Relaxed structures: InGaAlP3

One point defect at a time was put into InGaAlP3: Al vacancy (site 2 of 2); Al-on-Ga antisite (site 1 of 2); Al-on-P antisite (site 5 of 6). The perfect cell has 36 atoms. Its lattice was held, and the atoms relaxed.

A neutral Al vacancy (site 2 of 2) in InGaAlP3 (P3m1), 36-atom cell, spin-polarized, relaxed in PBEsol (VASP):
{"group": "P31m", "cell": {"a": 6.83, "c": 19.537}, "sites": [["Al", "1a", 0, 0, 0.6555], ["Al", "2b", "1/3", "2/3", 0.3365], ["Al", "2b", "1/3", "2/3", 0.6548], ["Ga", "3c", 0, 0.6681, 0.4919], ["Ga", "3c", 0, 0.6749, 0.1806], ["In", "1a", 0, 0, 0.004], ["In", "2b", "1/3", "2/3", 0.0077], ["In", "3c", 0, 0.6647, 0.8248], ["P", "1a", 0, 0, 0.226], ["P", "1a", 0, 0, 0.5338], ["P", "1a", 0, 0, 0.875], ["P", "2b", "1/3", "2/3", 0.2147], ["P", "2b", "1/3", "2/3", 0.5327], ["P", "2b", "1/3", "2/3", 0.8775], ["P", "3c", 0, 0.6659, 0.6944], ["P", "3c", 0, 0.6687, 0.3721], ["P", "3c", 0, 0.6703, 0.058]]}

A neutral Al-on-Ga antisite (site 1 of 2) in InGaAlP3 (P3m1), 36-atom cell, relaxed in PBEsol (VASP):
{"group": "P31m", "cell": {"a": 6.83, "c": 19.537}, "sites": [["Al", "1a", 0, 0, 0.4966], ["Al", "3c", 0, 0.3332, 0.3364], ["Al", "3c", 0, 0.3338, 0.6571], ["Ga", "1a", 0, 0, 0.1759], ["Ga", "2b", "1/3", "2/3", 0.1758], ["Ga", "2b", "1/3", "2/3", 0.4961], ["In", "1a", 0, 0, 0.8255], ["In", "2b", "1/3", "2/3", 0.8257], ["In", "3c", 0, 0.3332, 0.0052], ["P", "1a", 0, 0, 0.0554], ["P", "1a", 0, 0, 0.375], ["P", "1a", 0, 0, 0.6952], ["P", "2b", "1/3", "2/3", 0.0553], ["P", "2b", "1/3", "2/3", 0.3748], ["P", "2b", "1/3", "2/3", 0.6955], ["P", "3c", 0, 0.3332, 0.876], ["P", "3c", 0, 0.3334, 0.2146], ["P", "3c", 0, 0.3344, 0.5353]]}
